Computed properties of Sn3S5Te (R3)

Sn3S5Te was built from Hf3S5Te (R3; itself made from HfS2 by substitution) by replacing Hf by Sn.

How was it computed?
The geometry is from r2SCAN+D3(BJ) (our DFT code, 500 eV cutoff) under symmetry constraints. Values from the hybrid HSE06+D3(BJ) (our DFT code) and rVV10 (our DFT code) follow a separate relaxation.

Computing times, on virtual CPUs of a shared AMD EPYC server
Method | k-points | One run
r2SCAN+D3(BJ) (our DFT code) | 5×5×5 | 59 s on 1 CPU
rVV10 (our DFT code) | 5×5×5 | 36 s on 1 CPU
GLLB-SC (GPAW) | 5×5×5 | not given
TASK (VASP) | 5×5×5 | not given
HISS (our DFT code) | 3×3×3 | 65 s on 1 CPU
HSE06+D3(BJ) (our DFT code) | 3×3×3 | 57 s on 1 CPU
One run is the wall time to compute the 9-atom cell from scratch, at fixed geometry with those k-points, plus any analysis of its bands, orbitals and charges, which differs between methods. Semilocal runs correct the energies, forces and stresses of HSE06+D3(BJ) (our DFT code) for a coarse k-mesh, and a single run's time leaves them out.

Spin-orbit coupling is left out of the properties listed below, though the crystal holds Te. The formation energy's elemental references include the S8 molecule. HSE06+D3(BJ) (our DFT code): In tests on layered crystals, this functional made a layer's own lattice about 1% too small, and put the layers about 3% too close. The HSE06+D3(BJ) k-mesh is coarse, which can put its gap about 0.05 eV off.

Where are the atoms?
Trigonal, R3 (No. 146, hexagonal axes), with a = 6.467 Å, c = 18.548 Å
S 3a (0, 0, 0.7423), 9b (0.6647, 0.0017, 0.2530), 3a (0, 0, 0.4084)
Te 3a (0, 0, 0.0968)
Sn 9b (0.0079, 0.3336, 0.3312)

Sn has 5 S at 2.57 to 2.62 and 1 Te at 2.87 Å.

What does the calculation predict?
Property | r2SCAN+D3(BJ) | HSE06+D3(BJ) | rVV10
Band gap (eV) | 1.12 | 1.38 | 0.42
Formation energy (eV/atom) | −0.501 | −0.520 | −0.407
Volume per atom (Å³) | 24.88 | 23.35 | 25.40
Bulk modulus (GPa) | n/a | n/a | 34
Harmonic-mean electron mass (m_e) | 0.387 | 0.327 | 0.312
Harmonic-mean hole mass (m_e) | 0.84 | 0.64 | 0.61

In r2SCAN+D3(BJ) the gap is indirect; the valence edge is mainly S p and Te p; the conduction edge is mainly S p and Sn s. The hybrid HISS in our DFT code disagrees on the band gap, giving 1.79 eV.

What is known of its stability?
At 0 K, r2SCAN+D3(BJ) finds no imaginary vibration at the zone centre.